Relaxed structures: Ru3Ir

Films of Ru3Ir were cut with (0001) or (10-10) faces. Each has the bulk's composition, and bare surfaces. The in-plane lattice was held at the bulk's, and all atoms relaxed.

Ru3Ir (P63/mmc), relaxed in r2SCAN+rVV10:
{"group": "P6_3/mmc", "cell": {"a": 5.41, "c": 4.277}, "sites": [["Ir", "2d", "1/3", "2/3", 0.75], ["Ru", "6h", 0.1657, 0.3314, 0.25]]}

The (0001) surface of Ru3Ir (P63/mmc), 8.6 Å film, relaxed in r2SCAN:
16
Lattice="5.4232 0 0 -2.7116 4.6966 0 0 0 19.4128" pbc="T T F"
Ru 0 1.513 6.552
Ir 2.712 1.566 6.551
Ru -1.402 3.94 6.552
Ru 1.402 3.94 6.552
Ru 1.356 0.783 8.635
Ru 4.067 0.783 8.635
Ir 0 3.131 8.624
Ru 2.712 3.131 8.635
Ru 0 1.566 10.778
Ir 2.712 1.566 10.789
Ru -1.356 3.914 10.778
Ru 1.356 3.914 10.778
Ru 1.31 0.756 12.861
Ru 4.113 0.756 12.861
Ir 0 3.131 12.862
Ru 2.712 3.184 12.861

The (0001) surface of Ru3Ir (P63/mmc), 8.6 Å film, relaxed in PBEsol:
16
Lattice="5.4003 0 0 -2.7001 4.6768 0 0 0 19.4128" pbc="T T F"
Ru 0 1.515 6.559
Ir 2.7 1.559 6.56
Ru -1.388 3.919 6.559
Ru 1.388 3.919 6.559
Ru 1.348 0.778 8.638
Ru 4.052 0.778 8.638
Ir 0 3.118 8.633
Ru 2.7 3.12 8.638
Ru 0 1.557 10.775
Ir 2.7 1.559 10.78
Ru -1.352 3.898 10.775
Ru 1.352 3.898 10.775
Ru 1.312 0.758 12.854
Ru 4.088 0.758 12.854
Ir 0 3.118 12.853
Ru 2.7 3.161 12.854

The (0001) surface of Ru3Ir (P63/mmc), 8.6 Å film, relaxed in r2SCAN+rVV10:
16
Lattice="5.4111 0 0 -2.7055 4.6861 0 0 0 19.4128" pbc="T T F"
Ru 0 1.514 6.556
Ir 2.706 1.562 6.556
Ru -1.395 3.929 6.556
Ru 1.395 3.929 6.556
Ru 1.352 0.781 8.637
Ru 4.059 0.781 8.637
Ir 0 3.124 8.628
Ru 2.706 3.125 8.637
Ru 0 1.561 10.776
Ir 2.706 1.562 10.784
Ru -1.353 3.906 10.776
Ru 1.353 3.906 10.776
Ru 1.311 0.757 12.856
Ru 4.1 0.757 12.856
Ir 0 3.124 12.857
Ru 2.706 3.172 12.856

The (10-10) surface of Ru3Ir (P63/mmc), 9.3 Å film, relaxed in r2SCAN:
16
Lattice="5.4232 0 0 0 4.2894 0 0 0 20.7913" pbc="T T F"
Ir 0 1.072 6.614
Ru 2.712 1.072 6.623
Ru 1.359 3.217 7.243
Ru 4.064 3.217 7.243
Ru 1.356 1.072 8.834
Ru 4.068 1.072 8.834
Ru 2.712 3.217 9.53
Ir 0 3.217 9.634
Ir 2.712 1.072 11.157
Ru 0 1.072 11.261
Ru 1.356 3.217 11.958
Ru 4.067 3.217 11.958
Ru 1.353 1.072 13.549
Ru 4.07 1.072 13.549
Ru 0 3.217 14.168
Ir 2.712 3.217 14.178

The (10-10) surface of Ru3Ir (P63/mmc), 9.3 Å film, relaxed in PBEsol:
16
Lattice="5.4003 0 0 0 4.273 0 0 0 20.7913" pbc="T T F"
Ir 0 1.068 6.628
Ru 2.7 1.068 6.635
Ru 1.354 3.205 7.259
Ru 4.046 3.205 7.259
Ru 1.357 1.068 8.844
Ru 4.043 1.068 8.844
Ru 2.7 3.205 9.547
Ir 0 3.205 9.63
Ru 0 1.068 11.244
Ir 2.7 1.068 11.161
Ru 1.343 3.205 11.948
Ru 4.057 3.205 11.948
Ru 1.346 1.068 13.532
Ru 4.054 1.068 13.532
Ru 0 3.205 14.157
Ir 2.7 3.205 14.164

The (10-10) surface of Ru3Ir (P63/mmc), 9.3 Å film, relaxed in r2SCAN+rVV10:
16
Lattice="5.4111 0 0 0 4.2759 0 0 0 20.7913" pbc="T T F"
Ir 0 1.069 6.619
Ru 2.706 1.069 6.626
Ru 1.357 3.207 7.25
Ru 4.054 3.207 7.25
Ru 1.354 1.069 8.838
Ru 4.057 1.069 8.838
Ru 2.706 3.207 9.538
Ir 0 3.207 9.633
Ir 2.706 1.069 11.158
Ru 0 1.069 11.254
Ru 1.351 3.207 11.953
Ru 4.06 3.207 11.953
Ru 1.349 1.069 13.541
Ru 4.062 1.069 13.541
Ru 0 3.207 14.166
Ir 2.706 3.207 14.173
